Crystal record: LiUO3 (R-3c)

The starting structure is Materials Project mp-8007.

Method
PBEsol: plane-wave DFT (our DFT code), gave the structure
HSE06: hybrid DFT (VASP), relaxed for itself

Computing times, on virtual CPUs of a shared AMD EPYC server
Method | k-points | One run
PBEsol (our DFT code) | 6×6×6 | 53 s on 1 CPU
r2SCAN (our DFT code) | 6×6×6 | 96 s on 1 CPU
r2SCANh (VASP) | 3×3×3 | not given
HSE06 (VASP) | 3×3×3 | not given
One run is the wall time to compute the 10-atom cell from scratch, at fixed geometry with those k-points, plus any analysis of its bands, orbitals and charges, which differs between methods. Semilocal runs correct the energies, forces and stresses of r2SCANh (VASP) and HSE06 (VASP) for a coarse k-mesh, and a single run's time leaves them out.

In compounds of U, Np and Pu the orbital moment opposes the spin and is usually the larger, so a spin moment doesn't compare with a measured moment. Spin-orbit coupling is strong in a 5f shell, and a method leaves it out unless its name or settings say otherwise. Spin-orbit coupling splits 5f bands by about 1 eV, so the gaps, masses and densities of states of a method without it are rough. PBEsol: Without a Hubbard U, the 5f levels lie too near the Fermi level, and PBEsol's volumes for magnetic 5f compounds are typically 4 to 5% below the measured ones. HSE06: A partly filled 5f shell can settle in one of several states, which need not be the lowest, nor the same in every cell. The HSE06 k-mesh is coarse, which can put its gap about 0.05 eV off. Bulk LiUO3 was computed with parallel spins. At its relaxed geometry under PBEsol, the lower of two antiparallel starts ends within 15 meV per magnetic atom, so the true order is left open.

Properties
Property | Method and value
Band gap (eV) | PBEsol gives 0.26, HSE06 gives 3.43
Formation energy (eV/atom) | PBEsol gives −2.884, HSE06 gives −3.270
Spin moment per atom (μB) | PBEsol gives 0.20, HSE06 gives 0.20
Volume per atom (Å³) | PBEsol gives 12.69, HSE06 gives 12.72

The PBEsol gap is so narrow that the bands may be crossed or inverted.

Stability
At 0 K, PBEsol finds it unstable, with imaginary vibration at the zone centre (down to 71i cm⁻¹).

Structure
The crystal is trigonal (R-3c). Its primitive cell in extended XYZ format, in Å:
10
Lattice="2.7122 1.5659 4.9806 -2.7122 1.5659 4.9806 0 -3.1318 4.9806" pbc="T T T"
Li 0 0 7.262
Li 0 0 14.733
O 0.967 -1.675 7.262
O 1.745 0.109 9.752
O -0.778 -1.566 9.752
O -0.967 1.456 9.752
O 0.967 1.675 7.262
O -1.934 0 7.262
U 0 0 3.526
U 0 0 10.997